Relaxed structures: VBC

Films of VBC with (11-20) faces were cut to different thicknesses. Each has the bulk's composition, and bare surfaces. The in-plane lattice was held at the bulk's, and all atoms relaxed.

The (11-20) surface of VBC (P-6m2), 4.1 Å film, relaxed in LDA (GPAW):
9
Lattice="3.3415 0 0 0 4.7632 0 0 0 15.751" pbc="T T F"
C 1.671 0.791 6.519
B 1.671 4.015 6.455
V 0 2.374 6.633
B 1.671 1.572 7.876
C 1.671 3.198 7.876
V 0 4.687 7.876
V 0 2.374 9.118
C 1.671 0.791 9.232
B 1.671 4.015 9.296

The (11-20) surface of VBC (P-6m2), 5.5 Å film, relaxed in LDA (GPAW):
12
Lattice="3.3415 0 0 0 4.7632 0 0 0 17.1265" pbc="T T F"
B 1.671 4.006 6.433
C 1.671 0.776 6.54
V 0 2.374 6.649
C 1.671 3.187 7.838
V 0 4.749 7.801
B 1.671 1.58 7.884
B 1.671 3.961 9.242
C 1.671 0.806 9.288
V 0 2.367 9.325
V 0 4.755 10.477
C 1.671 3.157 10.587
B 1.671 1.624 10.694

The (11-20) surface of VBC (P-6m2), 6.9 Å film, relaxed in LDA (GPAW):
15
Lattice="3.3415 0 0 0 4.7632 0 0 0 18.5021" pbc="T T F"
B 1.671 4.001 6.437
C 1.671 0.778 6.54
V 0 2.389 6.62
V 0 4.713 7.781
B 1.671 1.576 7.876
C 1.671 3.185 7.862
C 1.671 0.799 9.251
V 0 2.427 9.251
B 1.671 3.977 9.251
B 1.671 1.576 10.626
C 1.671 3.185 10.64
V 0 4.713 10.721
V 0 2.389 11.882
C 1.671 0.778 11.962
B 1.671 4.001 12.065
